Relaxed structures: Mg2SnZnO4

In Mg2SnZnO4, every Sn atom was replaced by Ge or Cd. Each began in the structure of Mg2SnZnO4, and the atoms and the lattice relaxed within its symmetry.

Mg2SnZnO4 (Pmm2), relaxed in r2SCAN (our DFT code):
{"group": "Pmm2", "cell": {"a": 4.153, "b": 6.862, "c": 3.337}, "sites": [["Mg", "2g", 0, 0.2089, 0.1921], ["O", "1a", 0, 0, 0.6588], ["O", "1b", 0, 0.5, 0.1201], ["O", "2h", 0.5, 0.2009, 0.1461], ["Sn", "1d", 0.5, 0.5, 0.872], ["Zn", "1c", 0.5, 0, 0.6725]]}

Mg2SnZnO4 (Pmm2), relaxed in PBEsol (our DFT code):
{"group": "Pmm2", "cell": {"a": 4.171, "b": 6.855, "c": 3.307}, "sites": [["Mg", "2g", 0, 0.2089, 0.1928], ["O", "1a", 0, 0, 0.6653], ["O", "1b", 0, 0.5, 0.1154], ["O", "2h", 0.5, 0.2011, 0.1509], ["Sn", "1d", 0.5, 0.5, 0.8579], ["Zn", "1c", 0.5, 0, 0.674]]}

Mg2SnZnO4 (Pmm2), relaxed in PBEsol+D3 (SIESTA):
{"group": "Pmm2", "cell": {"a": 4.196, "b": 6.846, "c": 3.258}, "sites": [["Mg", "2g", 0, 0.2083, 0.1936], ["O", "1a", 0, 0, 0.6745], ["O", "1b", 0, 0.5, 0.1091], ["O", "2h", 0.5, 0.2009, 0.1591], ["Sn", "1d", 0.5, 0.5, 0.8365], ["Zn", "1c", 0.5, 0, 0.6747]]}

Mg2GeZnO4 (Pmm2), unstable to distortion according to a learned potential, relaxed in r2SCAN (our DFT code):
{"group": "Pmm2", "cell": {"a": 4.145, "b": 6.589, "c": 3.267}, "sites": [["Ge", "1d", 0.5, 0.5, 0.8838], ["Mg", "2g", 0, 0.2165, 0.2019], ["O", "1a", 0, 0, 0.6733], ["O", "1b", 0, 0.5, 0.0389], ["O", "2h", 0.5, 0.2139, 0.1579], ["Zn", "1c", 0.5, 0, 0.6844]]}

Mg2GeZnO4 (Pmm2), unstable to distortion according to a learned potential, relaxed in PBEsol (our DFT code):
{"group": "Pmm2", "cell": {"a": 4.235, "b": 6.45, "c": 3.2}, "sites": [["Ge", "1d", 0.5, 0.5, 0.8544], ["Mg", "2g", 0, 0.2237, 0.2217], ["O", "1a", 0, 0, 0.6948], ["O", "1b", 0, 0.5, 0.9551], ["O", "2h", 0.5, 0.2181, 0.1766], ["Zn", "1c", 0.5, 0, 0.6992]]}

Mg2CdZnO4 (Pmmm), relaxed in r2SCAN (our DFT code):
{"group": "Pmmm", "cell": {"a": 3.071, "b": 4.414, "c": 6.207}, "sites": [["Cd", "1h", 0.5, 0.5, 0.5], ["Mg", "2q", 0, 0, 0.2387], ["O", "1b", 0.5, 0, 0], ["O", "1d", 0.5, 0, 0.5], ["O", "2r", 0, 0.5, 0.2265], ["Zn", "1f", 0.5, 0.5, 0]]}

Mg2CdZnO4 (Pmmm), relaxed in PBEsol (our DFT code):
{"group": "Pmmm", "cell": {"a": 3.071, "b": 4.408, "c": 6.206}, "sites": [["Cd", "1h", 0.5, 0.5, 0.5], ["Mg", "2q", 0, 0, 0.2391], ["O", "1b", 0.5, 0, 0], ["O", "1d", 0.5, 0, 0.5], ["O", "2r", 0, 0.5, 0.2265], ["Zn", "1f", 0.5, 0.5, 0]]}

Mg2CdZnO4 (Pmmm), relaxed in PBEsol+D3 (SIESTA):
{"group": "Pmmm", "cell": {"a": 3.066, "b": 4.385, "c": 6.198}, "sites": [["Cd", "1h", 0.5, 0.5, 0.5], ["Mg", "2q", 0, 0, 0.2391], ["O", "1b", 0.5, 0, 0], ["O", "1d", 0.5, 0, 0.5], ["O", "2r", 0, 0.5, 0.2265], ["Zn", "1f", 0.5, 0.5, 0]]}

Mg2GeZnO4 (Pmm2), held on the lattice of Mg2SnZnO4, relaxed in r2SCAN (our DFT code):
{"group": "Pmm2", "cell": {"a": 4.153, "b": 6.861, "c": 3.338}, "sites": [["Ge", "1d", 0.5, 0.5, 0.9081], ["Mg", "2g", 0, 0.2147, 0.1893], ["O", "1a", 0, 0, 0.6539], ["O", "1b", 0, 0.5, 0.0873], ["O", "2h", 0.5, 0.2114, 0.1452], ["Zn", "1c", 0.5, 0, 0.6815]]}

Mg2GeZnO4 (Pmm2), held on the lattice of Mg2SnZnO4, relaxed in PBEsol (our DFT code):
{"group": "Pmm2", "cell": {"a": 4.17, "b": 6.856, "c": 3.309}, "sites": [["Ge", "1d", 0.5, 0.5, 0.9023], ["Mg", "2g", 0, 0.2145, 0.1908], ["O", "1a", 0, 0, 0.6605], ["O", "1b", 0, 0.5, 0.0725], ["O", "2h", 0.5, 0.2111, 0.1503], ["Zn", "1c", 0.5, 0, 0.6826]]}

Mg2GeZnO4 (Pmm2), held on the lattice of Mg2SnZnO4, relaxed in PBEsol+D3 (SIESTA):
{"group": "Pmm2", "cell": {"a": 4.196, "b": 6.845, "c": 3.258}, "sites": [["Ge", "1d", 0.5, 0.5, 0.8852], ["Mg", "2g", 0, 0.2149, 0.1958], ["O", "1a", 0, 0, 0.6723], ["O", "1b", 0, 0.5, 0.048], ["O", "2h", 0.5, 0.2107, 0.1595], ["Zn", "1c", 0.5, 0, 0.6839]]}
